Relaxed structures: SrMnSbF

In SrMnSbF, one Mn atom in 8 was replaced by Al, Fe or Zn. All runs used one cell of 32 atoms, in which the atoms and the lattice relaxed.

Al substituting for Mn in SrMnSbF (P4/nmm), 1 in 8, spin-polarized, relaxed in PBEsol (VASP):
{"group": "I-4m2", "cell": {"a": 8.406, "c": 18.844}, "sites": [["Al", "2d", 0, 0.5, 0.75], ["F", "2a", 0, 0, 0], ["F", "2b", 0, 0, 0.5], ["F", "4f", 0, 0.5, 0.5012], ["F", "8g", 0.2498, 0.2498, 0.5], ["Mn", "2c", 0, 0.5, 0.25], ["Mn", "4e", 0, 0, 0.25], ["Mn", "8h", 0.2481, 0.2519, 0.25], ["Sb", "8i", 0, 0.244, 0.838], ["Sb", "8i", 0, 0.2491, 0.3366], ["Sr", "8i", 0, 0.2485, 0.5712], ["Sr", "8i", 0, 0.2529, 0.0702]]}

Fe substituting for Mn in SrMnSbF (P4/nmm), 1 in 8, spin-polarized, relaxed in PBEsol (VASP):
{"group": "I-4m2", "cell": {"a": 8.391, "c": 18.722}, "sites": [["F", "2a", 0, 0, 0], ["F", "2b", 0, 0, 0.5], ["F", "4f", 0, 0.5, 0.0001], ["F", "8g", 0.2491, 0.2491, 0], ["Fe", "2d", 0, 0.5, 0.75], ["Mn", "2c", 0, 0.5, 0.25], ["Mn", "4e", 0, 0, 0.251], ["Mn", "8h", 0.2486, 0.2514, 0.25], ["Sb", "8i", 0, 0.2509, 0.3372], ["Sb", "8i", 0, 0.2541, 0.8342], ["Sr", "8i", 0, 0.2496, 0.0718], ["Sr", "8i", 0, 0.2502, 0.5709]]}

Zn substituting for Mn in SrMnSbF (P4/nmm), 1 in 8, spin-polarized, relaxed in PBEsol (VASP):
{"group": "I-4m2", "cell": {"a": 8.422, "c": 18.786}, "sites": [["F", "2a", 0, 0, 0], ["F", "2b", 0, 0, 0.5], ["F", "4f", 0, 0.5, 0.5005], ["F", "8g", 0.2498, 0.2498, 0.5], ["Mn", "2c", 0, 0.5, 0.25], ["Mn", "4e", 0, 0, 0.2496], ["Mn", "8h", 0.2469, 0.2531, 0.25], ["Sb", "8i", 0, 0.2452, 0.8369], ["Sb", "8i", 0, 0.2485, 0.337], ["Sr", "8i", 0, 0.2499, 0.5709], ["Sr", "8i", 0, 0.251, 0.0705], ["Zn", "2d", 0, 0.5, 0.75]]}
